Relaxed structures: PdS2

Biaxial strain was applied to PdS2 in the (001) plane. Positive strain is tensile. The atoms and the rest of the lattice relaxed, so that the only stress is the imposed one.

PdS2 (Pbca), -0.5% biaxial strain in the (001) plane, relaxed in rev-vdW-DF2 (VASP):
{"group": "Pbca", "cell": {"a": 5.488, "b": 5.563, "c": 7.452}, "sites": [["Pd", "4a", 0, 0, 0], ["S", "8c", 0.1042, 0.1098, 0.4145]]}

PdS2 (Pbca), -1% biaxial strain in the (001) plane, relaxed in rev-vdW-DF2 (VASP):
{"group": "Pbca", "cell": {"a": 5.46, "b": 5.535, "c": 7.534}, "sites": [["Pd", "4a", 0, 0, 0], ["S", "8c", 0.1035, 0.1094, 0.4139]]}

PdS2 (Pbca), -1.5% biaxial strain in the (001) plane, relaxed in rev-vdW-DF2 (VASP):
{"group": "Pbca", "cell": {"a": 5.433, "b": 5.507, "c": 7.605}, "sites": [["Pd", "4a", 0, 0, 0], ["S", "8c", 0.1026, 0.1088, 0.4132]]}

PdS2 (Pbca), -1.5% biaxial strain in the (001) plane, other dimensions held, relaxed in rev-vdW-DF2 (VASP):
{"group": "Pbca", "cell": {"a": 5.433, "b": 5.507, "c": 7.354}, "sites": [["Pd", "4a", 0, 0, 0], ["S", "8c", 0.1026, 0.1086, 0.4108]]}
